Relaxed structures: HfMo2O8

One point defect at a time was put into a sheet of HfMo2O8: O vacancy (2-fold site); Mo vacancy. The perfect cell has 33 atoms. Its lattice was held, and the atoms relaxed.

A sheet of HfMo2O8, relaxed in r2SCAN (VASP):
33
Lattice="0 10.1529 0 -8.7927 -5.0765 0 0 0 19.9402" pbc="T T F"
O -5.862 -3.384 6.514
O -2.931 1.692 6.514
O 0 6.769 6.514
Mo -5.862 -3.384 8.197
Mo -2.931 1.692 8.197
Mo 0 6.769 8.197
O -7.332 -4.233 8.794
O -5.862 -1.687 8.794
O -7.323 0.844 8.794
O -4.401 0.844 8.794
O -1.461 0.844 8.794
O -2.931 3.389 8.794
O -4.392 5.92 8.794
O -1.47 5.92 8.794
O 0 8.466 8.794
Hf -5.862 0 9.97
Hf 0 0 9.97
Hf -2.931 5.076 9.97
O -7.323 -0.844 11.146
O -4.401 -0.844 11.146
O -1.461 -0.844 11.146
O -5.862 1.687 11.146
O 0 1.687 11.146
O -7.332 4.233 11.146
O -4.392 4.233 11.146
O -1.47 4.233 11.146
O -2.931 6.764 11.146
Mo -2.931 -1.692 11.743
Mo -5.862 3.384 11.743
Mo 0 3.384 11.743
O -2.931 -1.692 13.426
O -5.862 3.384 13.426
O 0 3.384 13.426

A sheet of HfMo2O8, relaxed in PBEsol (GPAW):
33
Lattice="0 10.1532 0 -8.793 -5.0766 0 0 0 19.9402" pbc="T T F"
O -5.862 -3.384 6.528
O -2.931 1.692 6.528
O 0 6.769 6.528
Mo -5.862 -3.384 8.202
Mo -2.931 1.692 8.202
Mo 0 6.769 8.202
O -7.325 -4.229 8.789
O -5.862 -1.695 8.789
O -7.33 0.847 8.789
O -4.394 0.847 8.789
O -1.468 0.847 8.789
O -2.931 3.382 8.789
O -4.399 5.924 8.789
O -1.463 5.924 8.789
O 0 8.458 8.789
Hf -5.862 0 9.97
Hf 0 0 9.97
Hf -2.931 5.077 9.97
O -7.33 -0.847 11.151
O -4.394 -0.847 11.151
O -1.468 -0.847 11.151
O -5.862 1.695 11.151
O 0 1.695 11.151
O -7.325 4.229 11.151
O -4.399 4.229 11.151
O -1.463 4.229 11.151
O -2.931 6.771 11.151
Mo -2.931 -1.692 11.738
Mo -5.862 3.384 11.738
Mo 0 3.384 11.738
O -2.931 -1.692 13.412
O -5.862 3.384 13.412
O 0 3.384 13.412

A neutral O vacancy (2-fold site) in a sheet of HfMo2O8, 33-atom cell, relaxed in r2SCAN (VASP):
32
Lattice="0 10.1529 0 -8.7927 -5.0765 0 0 0 19.9402" pbc="T T F"
O -2.932 1.601 6.561
O -5.86 6.677 6.561
O 0 6.822 6.585
Mo -5.83 -3.296 8.234
Mo -2.963 1.781 8.234
Mo 0 6.871 8.266
O -5.788 -1.546 8.642
O -3.005 3.531 8.642
O 0 8.608 8.81
O -7.321 -4.035 8.945
O -7.34 0.938 8.878
O -4.418 0.968 8.902
O -1.471 1.041 8.945
O -4.375 6.045 8.902
O -1.453 6.014 8.878
Hf -5.877 0.003 10.003
Hf 0 0.1 10.002
Hf -2.915 5.079 10.003
O -7.256 -1.149 10.979
O -1.537 3.927 10.979
O -4.369 -0.879 11.102
O -4.424 4.198 11.102
O -1.442 -0.737 11.201
O -5.982 1.679 11.225
O -7.351 4.34 11.201
O -2.811 6.755 11.225
Mo 0 3.089 11.456
Mo -5.902 3.405 11.755
Mo -2.891 8.481 11.755
O 0 2.484 13.021
O -2.951 -1.629 13.433
O -5.842 3.447 13.433

A neutral Mo vacancy in a sheet of HfMo2O8, 33-atom cell, relaxed in r2SCAN (VASP):
32
Lattice="0 10.1529 0 -8.7927 -5.0765 0 0 0 19.9402" pbc="T T F"
O -2.863 1.817 6.619
O -5.835 6.756 6.639
O -0.137 7.052 6.675
Mo -8.782 1.728 8.334
Mo -2.821 1.656 8.292
Mo -5.871 6.678 8.318
O -1.386 0.718 8.735
O -7.212 0.865 8.668
O -7.263 5.697 8.808
O -4.321 0.753 8.854
O -1.409 5.825 8.92
O -4.339 5.875 8.907
O -6.007 -1.795 8.98
O -2.763 3.294 9.039
O -8.784 3.294 9.148
Hf -5.825 0.027 9.88
Hf -2.905 5.086 10.045
Hf -8.771 -4.923 10.208
O -8.179 -0.531 10.652
O -8.736 -3.232 10.965
O -5.977 1.629 11.14
O -4.547 -0.929 11.2
O -1.594 -0.722 11.245
O -4.332 4.136 11.217
O -2.863 6.753 11.231
O -7.277 4.281 11.342
O -0.08 3.83 11.5
O -1.375 4.102 11.49
Mo -3.003 -1.675 11.796
Mo -5.841 3.323 11.803
O -3.022 -1.675 13.478
O -5.787 3.229 13.481

A neutral Mo vacancy in a sheet of HfMo2O8, 33-atom cell, relaxed in PBEsol (GPAW):
32
Lattice="0 10.1532 0 -8.793 -5.0766 0 0 0 19.9402" pbc="T T F"
O -2.867 1.826 6.637
O -5.83 6.771 6.655
O -0.134 7.03 6.678
Mo -8.782 1.725 8.332
Mo -2.824 1.656 8.3
Mo -5.869 6.679 8.325
O -1.398 0.718 8.725
O -7.223 0.87 8.674
O -7.26 5.707 8.795
O -4.321 0.763 8.85
O -1.406 5.836 8.917
O -4.348 5.874 8.903
O -6.009 -1.808 8.993
O -2.752 3.284 9.044
O -8.783 3.294 9.115
Hf -5.827 0.026 9.891
Hf -2.904 5.084 10.052
Hf -8.772 -4.933 10.196
O -8.19 -0.523 10.643
O -8.74 -3.231 10.963
O -4.533 -0.93 11.21
O -1.595 -0.743 11.236
O -5.977 1.628 11.163
O -4.337 4.123 11.224
O -2.87 6.754 11.248
O -7.269 4.267 11.329
O -0.079 3.845 11.489
O -1.366 4.109 11.489
Mo -3 -1.678 11.794
Mo -5.842 3.321 11.8
O -3.007 -1.666 13.468
O -5.8 3.244 13.472
